Relaxed structures: Gd2CCl

Films of Gd2CCl with (11-20) faces were cut to different thicknesses. Each has the bulk's composition, and bare surfaces. The in-plane lattice was held at the bulk's, and all atoms relaxed.

Gd2CCl (R-3m), spin-polarized, relaxed in PBEsol:
{"group": "R-3m", "cell": {"a": 3.645, "c": 20.043}, "sites": [["C", "3a", 0, 0, 0], ["Cl", "3b", 0, 0, 0.5], ["Gd", "6c", 0, 0, 0.2684]]}

Gd2CCl (R-3m), spin-polarized, relaxed in r2SCAN:
{"group": "R-3m", "cell": {"a": 3.697, "c": 20.532}, "sites": [["C", "3a", 0, 0, 0], ["Cl", "3b", 0, 0, 0.5], ["Gd", "6c", 0, 0, 0.2704]]}

The (11-20) surface of Gd2CCl (R-3m), 3.6 Å film, spin-polarized, relaxed in PBEsol:
8
Lattice="7.0048 0 0 -1.8972 6.0224 0 0 0 14.8228" pbc="T T F"
Gd 0.795 1.779 6.429
Gd 4.312 4.244 6.429
Cl 3.502 0 6.625
C -0.949 3.011 7.267
C 0 0 7.556
Cl 2.554 3.011 8.198
Gd 5.261 1.233 8.394
Gd -0.153 4.79 8.394

The (11-20) surface of Gd2CCl (R-3m), 3.6 Å film, spin-polarized, relaxed in r2SCAN:
8
Lattice="7.1692 0.0209 0 -1.9238 6.1068 0 0 0 14.8228" pbc="T T F"
Gd 0.783 1.643 6.39
Gd 4.462 4.485 6.39
Cl 3.585 0.01 6.772
C -0.962 3.053 7.101
C 0 0 7.721
Cl 2.623 3.064 8.051
Gd 5.424 1.432 8.433
Gd -0.179 4.696 8.433

The (11-20) surface of Gd2CCl (R-3m), 5.5 Å film, spin-polarized, relaxed in PBEsol:
12
Lattice="7.0048 0 0 -1.8972 6.0224 0 0 0 16.6455" pbc="T T F"
Cl 3.502 0 6.428
Gd 0.734 1.487 6.466
Gd 4.374 4.536 6.466
C -0.949 3.011 6.777
C 0 0 8.323
Gd 5.035 1.579 8.323
Cl 2.554 3.011 8.323
Gd 0.072 4.444 8.323
C -0.949 3.011 9.868
Cl 3.502 0 10.217
Gd 0.734 1.487 10.18
Gd 4.374 4.536 10.18

The (11-20) surface of Gd2CCl (R-3m), 5.5 Å film, spin-polarized, relaxed in r2SCAN:
12
Lattice="7.1692 0.0209 0 -1.9238 6.1068 0 0 0 16.6455" pbc="T T F"
Cl 3.585 0.01 6.441
Gd 0.726 1.497 6.441
Gd 4.52 4.63 6.441
C -0.962 3.053 6.751
C 0 0 8.323
Gd 5.18 1.637 8.323
Cl 2.623 3.064 8.323
Gd 0.065 4.491 8.323
C -0.962 3.053 9.895
Cl 3.585 0.01 10.205
Gd 0.726 1.497 10.205
Gd 4.52 4.63 10.205

The (11-20) surface of Gd2CCl (R-3m), 7.3 Å film, spin-polarized, relaxed in PBEsol:
16
Lattice="7.0048 0 0 -1.8972 6.0224 0 0 0 18.4683" pbc="T T F"
Cl 3.502 0 6.507
Gd 0.742 1.484 6.469
Gd 4.365 4.538 6.469
C -0.949 3.011 6.895
Cl 2.554 3.011 8.137
C 0 0 8.166
Gd 5.073 1.557 8.337
Gd 0.034 4.465 8.337
Gd 0.983 1.454 10.132
Gd 4.125 4.568 10.132
Cl 3.502 0 10.331
C -0.949 3.011 10.302
C 0 0 11.573
Gd 5.314 1.527 12
Cl 2.554 3.011 11.962
Gd -0.206 4.496 12

The (11-20) surface of Gd2CCl (R-3m), 7.3 Å film, spin-polarized, relaxed in r2SCAN:
16
Lattice="7.1692 0.0209 0 -1.9238 6.1068 0 0 0 18.4683" pbc="T T F"
Gd 0.725 1.5 6.417
Gd 4.52 4.627 6.417
Cl 3.585 0.01 6.534
C -0.962 3.053 6.843
Cl 2.623 3.064 8.12
C 0 0 8.153
Gd 5.237 1.612 8.325
Gd 0.009 4.516 8.325
Gd 0.971 1.463 10.143
Gd 4.275 4.665 10.143
Cl 3.585 0.01 10.348
C -0.962 3.053 10.315
C 0 0 11.625
Cl 2.623 3.064 11.934
Gd 5.482 1.574 12.051
Gd -0.237 4.554 12.051
